Relaxed structures: KInSn

One point defect at a time was put into KInSn: K-on-In antisite; Sn-on-In antisite; Sn vacancy. The perfect cell has 24 atoms. Its lattice was held, and the atoms relaxed.

KInSn (F-43m), relaxed in PBE (VASP):
{"group": "F-43m", "cell": {"a": 7.488}, "sites": [["In", "4a", 0, 0, 0], ["K", "4b", 0, 0, 0.5], ["Sn", "4c", 0.25, 0.25, 0.25]]}

A neutral K-on-In antisite in KInSn (F-43m), 24-atom cell, relaxed in PBE (VASP):
{"group": "F-43m", "cell": {"a": 14.975}, "sites": [["In", "4b", 0, 0, 0.5], ["In", "24g", 0.0035, 0.25, 0.75], ["K", "4a", 0, 0, 0], ["K", "4c", 0.25, 0.25, 0.25], ["K", "4d", 0.25, 0.25, 0.75], ["K", "24f", 0, 0, 0.2509], ["Sn", "16e", 0.1251, 0.1251, 0.3749], ["Sn", "16e", 0.1308, 0.1308, 0.8692]]}

A neutral Sn-on-In antisite in KInSn (F-43m), 24-atom cell, relaxed in PBE (VASP):
{"group": "F-43m", "cell": {"a": 14.975}, "sites": [["In", "4b", 0, 0, 0.5], ["In", "24g", 0.0034, 0.25, 0.25], ["K", "4c", 0.25, 0.25, 0.25], ["K", "4d", 0.25, 0.25, 0.75], ["K", "24f", 0, 0, 0.2508], ["Sn", "4a", 0, 0, 0], ["Sn", "16e", 0.125, 0.125, 0.375], ["Sn", "16e", 0.1254, 0.1254, 0.8746]]}

A neutral Sn vacancy in KInSn (F-43m), 24-atom cell, relaxed in PBE (VASP):
{"group": "F-43m", "cell": {"a": 14.975}, "sites": [["In", "16e", 0.1261, 0.1261, 0.6261], ["In", "16e", 0.1479, 0.1479, 0.1479], ["K", "16e", 0.1018, 0.1018, 0.8982], ["K", "16e", 0.1212, 0.1212, 0.3788], ["Sn", "4b", 0, 0, 0.5], ["Sn", "24g", 0.0058, 0.25, 0.75]]}
